CdLaAu2Zn2 (P-3m1)

This crystal was modelled from MgLaAu2Zn2 (P-3m1) by replacing Mg by Cd.

Method
The DFT code relaxed the cell in r2SCAN, with the DFT code's soft PAW datasets, plane waves to 500 eV, Gaussian smearing of 0.1 eV. A copy was also relaxed with the hybrid HISS, PBEsol and the machine-learned potential SevenNet-l3i5.

Computing times, on virtual CPUs of a shared AMD EPYC server
Method | k-points | One run
r2SCAN | 10×10×6 | 2.1 min on 1 CPU
PBEsol | 10×10×6 | 38 s on 1 CPU
HISS | 8×8×5 | 59 s on 6 CPUs
SevenNet-l3i5 | n/a | under 1 s on 1 CPU
One run is the wall time to compute the 6-atom cell from scratch, at fixed geometry with those k-points, plus any analysis of its bands, orbitals and charges, which differs between methods.

HISS tends to make a metal's bands too wide and its moments too large, so a GGA is often nearer to measurement. HISS is a doubly range-separated hybrid on PBE, with exact exchange only at middle range. The density of states is a broadened average over interpolated bands, and can be 20% or more from the value at the Fermi level itself.

Properties
Formation energy (eV/atom): r2SCAN gives −0.530, PBEsol gives −0.473, SevenNet-l3i5 gives −0.495
Volume per atom (Å³): r2SCAN gives 20.72, HISS gives 20.94, PBEsol gives 20.07, SevenNet-l3i5 gives 21.20
Bulk modulus (GPa): r2SCAN gives 88, PBEsol gives 92, SevenNet-l3i5 gives 75
Density of states at E_F (states/eV per atom): r2SCAN gives 0.50, HISS gives 0.42, PBEsol gives 0.54
Shear modulus (GPa): r2SCAN gives 26, PBEsol gives 26, SevenNet-l3i5 gives 10
Debye temperature from elasticity (K): r2SCAN gives 192, PBEsol gives 192, SevenNet-l3i5 gives 120
Highest phonon at Γ (cm⁻¹): PBEsol gives 176, SevenNet-l3i5 gives 147

It has no band gap in r2SCAN. It has none in HISS either.

Stability
At 0 K, PBEsol finds no imaginary vibration at the zone centre.

Structure
The crystal is trigonal (P-3m1). Its primitive cell in fractional coordinates:
a, b, c = 4.504, 4.504, 7.078 Å; α, β, γ = 90°, 90°, 60°
Cd 0 0 0.5
Zn 0.3333 0.3333 0.3112
Zn 0.6667 0.6667 0.6888
La 0 0 0
Au 0.3333 0.3333 0.7219
Au 0.6667 0.6667 0.2781